Relaxed structures: Sc3In2N5

In Sc3In2N5, every Sc atom was replaced by Al, Ga or Y. Each began in the structure of Sc3In2N5, and the atoms and the lattice relaxed within its symmetry.

Ga3In2N5 (R-3m), unstable to distortion according to a learned potential, relaxed in PBE:
{"group": "R-3m", "cell": {"a": 3.144, "c": 38.688}, "sites": [["Ga", "3b", 0, 0, 0.5], ["Ga", "6c", 0, 0, 0.3019], ["In", "6c", 0, 0, 0.0991], ["N", "3a", 0, 0, 0], ["N", "6c", 0, 0, 0.1972], ["N", "6c", 0, 0, 0.3953]]}

Y3In2N5 (R-3m), relaxed in PBE:
{"group": "R-3m", "cell": {"a": 3.45, "c": 40.834}, "sites": [["In", "6c", 0, 0, 0.1007], ["N", "3a", 0, 0, 0], ["N", "6c", 0, 0, 0.1997], ["N", "6c", 0, 0, 0.4011], ["Y", "3b", 0, 0, 0.5], ["Y", "6c", 0, 0, 0.2984]]}

Al3In2N5 (R-3m), held on the lattice of Sc3In2N5, relaxed in PBE:
{"group": "R-3m", "cell": {"a": 3.264, "c": 39.334}, "sites": [["Al", "3b", 0, 0, 0.5], ["Al", "6c", 0, 0, 0.3023], ["In", "6c", 0, 0, 0.0988], ["N", "3a", 0, 0, 0], ["N", "6c", 0, 0, 0.196], ["N", "6c", 0, 0, 0.3935]]}
